Relaxed structures: Au3GeSb

Films of Au3GeSb with (010) faces were cut to different thicknesses. Each has the bulk's composition, and bare surfaces. Indices refer to the conventional cell of the ordered crystal (P-1). The in-plane lattice was held at the bulk's, and all atoms relaxed.

The (010) surface of Au3GeSb (P-1), 6.2 Å film, relaxed in PBEsol:
10
Lattice="4.4539 -0.0002 0 -0.0055 7.5889 0 0 0 17.4645" pbc="T T F"
Au 4.373 0.981 6.639
Sb 2.146 2.473 6.595
Au 2.14 7.146 7.295
Ge 4.367 5.991 7.566
Au 4.373 3.562 8.083
Au 2.146 2.324 9.382
Ge 2.147 7.483 9.898
Au 4.374 6.328 10.169
Au 2.147 4.905 10.825
Sb 4.374 3.413 10.87

The (010) surface of Au3GeSb (P-1), 6.2 Å film, relaxed in r2SCAN:
10
Lattice="4.4586 -0.0008 0 -0.0065 7.6278 0 0 0 17.4645" pbc="T T F"
Au 4.376 0.975 6.572
Sb 2.147 2.469 6.571
Au 2.14 7.168 7.277
Ge 4.369 6.029 7.562
Au 4.378 3.608 8.103
Au 2.148 2.307 9.362
Ge 2.15 7.514 9.903
Au 4.379 6.375 10.187
Sb 4.378 3.446 10.894
Au 2.149 4.94 10.893

The (010) surface of Au3GeSb (P-1), 12.4 Å film, relaxed in PBEsol:
20
Lattice="4.4539 -0.0002 0 -0.0055 7.5889 0 0 0 23.6819" pbc="T T F"
Sb 2.07 2.412 6.373
Au 4.297 0.878 6.746
Au 2.064 7.03 7.312
Au 4.296 3.539 7.687
Ge 4.291 5.995 7.945
Au 2.069 2.568 9.165
Ge 2.073 0.07 9.843
Au 4.294 6.447 10.474
Sb 4.296 3.098 10.76
Au 2.068 4.658 11.183
Au 2.063 7.114 12.499
Sb 4.295 1.085 12.922
Au 4.291 5.325 13.208
Ge 2.064 4.113 13.839
Au 2.068 1.616 14.517
Ge 4.294 5.777 15.737
Au 4.295 0.644 15.995
Au 2.067 4.742 16.37
Au 4.294 3.305 16.936
Sb 2.067 1.771 17.309

The (010) surface of Au3GeSb (P-1), 12.4 Å film, relaxed in r2SCAN:
20
Lattice="4.4586 -0.0008 0 -0.0065 7.6278 0 0 0 23.6819" pbc="T T F"
Sb 2.073 2.406 6.263
Au 4.303 0.847 6.642
Au 2.067 7.024 7.251
Au 4.303 3.538 7.576
Ge 4.296 5.987 7.857
Au 2.073 2.506 9.085
Ge 2.078 0.01 9.811
Au 4.301 6.397 10.393
Sb 4.302 3.073 10.727
Au 2.073 4.625 11.225
Au 2.061 7.207 12.457
Sb 4.297 1.13 12.954
Au 4.292 5.434 13.289
Ge 2.062 4.194 13.871
Au 2.068 1.698 14.597
Ge 4.297 5.844 15.825
Au 4.297 0.665 16.106
Au 2.068 4.808 16.431
Au 4.297 3.356 17.04
Sb 2.068 1.798 17.419

The (010) surface of Au3GeSb (P-1), 18.7 Å film, relaxed in PBEsol:
30
Lattice="4.4539 -0.0002 0 -0.0055 7.5889 0 0 0 29.8992" pbc="T T F"
Sb 1.99 2.253 6.351
Au 4.217 0.731 6.785
Au 1.985 6.885 7.344
Au 4.217 3.386 7.678
Ge 4.212 5.838 7.93
Au 1.989 2.392 9.157
Ge 1.988 7.515 9.869
Au 4.215 6.298 10.467
Sb 4.216 3.032 10.706
Au 1.989 4.535 11.213
Au 1.986 6.907 12.593
Sb 4.218 0.94 12.764
Au 4.215 5.123 13.18
Au 1.991 1.685 14.208
Ge 1.988 4.204 14.214
Au 4.217 0.795 15.691
Ge 4.215 5.865 15.685
Au 1.988 4.946 16.719
Sb 1.99 1.541 17.135
Au 4.216 3.162 17.306
Au 4.214 5.534 18.686
Sb 1.987 7.038 19.194
Au 1.988 3.771 19.432
Ge 4.215 2.554 20.03
Au 4.219 0.088 20.742
Ge 1.991 4.231 21.969
Au 1.986 6.683 22.221
Au 4.218 3.184 22.555
Au 1.991 1.749 23.114
Sb 4.218 0.227 23.548

The (010) surface of Au3GeSb (P-1), 18.7 Å film, relaxed in r2SCAN:
30
Lattice="4.4586 -0.0008 0 -0.0065 7.6278 0 0 0 29.8992" pbc="T T F"
Sb 1.993 2.298 6.174
Au 4.222 0.742 6.606
Au 1.987 6.917 7.2
Au 4.222 3.414 7.519
Ge 4.216 5.864 7.768
Au 1.992 2.333 9.016
Ge 1.99 7.497 9.753
Au 4.219 6.253 10.322
Sb 4.221 2.991 10.62
Au 1.991 4.506 11.164
Au 1.987 6.982 12.447
Sb 4.222 0.971 12.753
Au 4.218 5.198 13.189
Au 1.993 1.74 14.195
Ge 1.989 4.253 14.186
Au 4.221 0.752 15.704
Ge 4.219 5.866 15.713
Au 1.99 4.922 16.71
Sb 1.992 1.521 17.146
Au 4.221 3.138 17.452
Au 4.217 5.614 18.735
Sb 1.987 7.129 19.279
Au 1.989 3.866 19.578
Ge 4.218 2.623 20.147
Au 4.222 0.159 20.884
Ge 1.992 4.256 22.131
Au 1.986 6.706 22.38
Au 4.221 3.202 22.7
Au 1.992 1.751 23.293
Sb 4.221 0.194 23.725
